Hexagonal Mn4InFeO7 from first principles

The starting structure is that of Zn4InGaO7 (P63/mmc), with Zn replaced by Mn, and Ga replaced by Fe.

Method
VASP relaxed the atoms and the lattice in PBE+U, with PBE PAW potentials (O, Mn_pv, Fe_pv, In_d), a 520 eV cutoff, Gaussian smearing of 0.05 eV, U = 3.9 eV on Mn d, U = 5.3 eV on Fe d and 8×8×1 k-points along the computed cell's own vectors. r2SCAN was run once at that geometry, with no U, from the same starting spins. The spins are collinear and spin–orbit coupling is left out, so no moment has an orbital part. An atom's moment is the part within a sphere round it, so the atoms' moments needn't add up to the cell's. In a test, such moments on V to Ni lay typically 0.2 to 0.4 μB from measured ordered moments. In a test, a search of spin orders like the one below ended with antiparallel spins for three in four known antiferromagnets, and with parallel ones for seven in eight ferromagnets.

Computing times, on virtual CPUs of a shared server
Method | k-points | Work | Runs | Total CPU time
PBE+U (VASP) | 8×8×1 | 1 cell of 26 atoms, relaxed | 7 | 5.5 h
r2SCAN (VASP) | 8×8×1 | 1 cell of 26 atoms, fixed geometry | 1 | 93 min
A total includes any relaxation, mostly from another method's geometry, and further runs for band edges, spin states, other properties or references, whose cells and meshes can differ.

The PBE+U formation energy is against the pure elements, each relaxed by the same method but with no U on Mn or Fe. It includes the fitted corrections of Wang et al. (2021) that the Materials Project uses: −0.687 eV for each O, −1.668 eV for each Mn and −2.256 eV for each Fe. In a test on known compounds, such values lay typically 0.05 eV per atom from measured enthalpies, and over 0.18 in one case of ten. It doesn't show whether the crystal is stable against other compounds.

Structure
The crystal is hexagonal (P63/mmc). Its 26-atom cell in extended XYZ format, in Å:
26
Lattice="3.4406 0 0 -1.7203 2.9796 0 0 0 34.0229" pbc="T T T"
O 0 1.986 32.958
O 1.72 0.993 1.065
O 1.72 0.993 15.947
O 0 1.986 18.076
O 0 0 30.228
O 0 0 3.795
O 0 0 13.217
O 0 0 20.806
O 0 1.986 27.523
O 1.72 0.993 6.5
O 1.72 0.993 10.511
O 0 1.986 23.512
O 0 0 25.517
O 0 0 8.506
Mn 0 1.986 30.88
Mn 1.72 0.993 3.143
Mn 1.72 0.993 13.869
Mn 0 1.986 20.154
Mn 0 0 28.161
Mn 0 0 5.862
Mn 0 0 11.149
Mn 0 0 22.874
Fe 0 1.986 25.517
Fe 1.72 0.993 8.506
In 0 0 0
In 0 0 17.011

Spin moments in μB, in the same order of atoms:
PBE+U: 0.01 −0.01 −0.01 0.01 0.05 −0.05 −0.05 0.05 0.04 −0.04 −0.04 0.04 0.22 −0.22 4.58 −4.58 −4.58 4.58 −4.55 4.55 4.55 −4.55 4.27 −4.27 0.00 0.00
r2SCAN: 0.03 −0.03 −0.03 0.03 0.08 −0.08 −0.08 0.08 0.00 0.00 0.00 0.00 0.30 −0.30 4.46 −4.46 −4.46 4.46 −4.40 4.40 4.40 −4.40 4.04 −4.04 0.00 0.00

Results
Net spin moment of the 26-atom cell: PBE+U gives 0.00 μB, r2SCAN gives 0.00 μB
Formation energy: PBE+U gives −1.907 eV/atom
Volume: PBE+U gives 13.42 Å³ per atom

In PBE+U the state given has antiparallel spins that cancel, and a gap at the computed k-points. Its spins started with sizes of 5 μB on Mn and 5 μB on Fe. The crystal was first relaxed from a start with parallel spins, and two other patterns of signs were then tried at that geometry. The lower lay 60 meV per atom of Fe or Mn below the first state, so it was relaxed in its turn and is the one given. The first had parallel spins, with a net moment of 49.60 μB for this cell. An order that wasn't tried may lie lower. The relaxation kept the symmetry of the atoms and their starting spins. Any distortions of under 0.02 Å were then averaged out.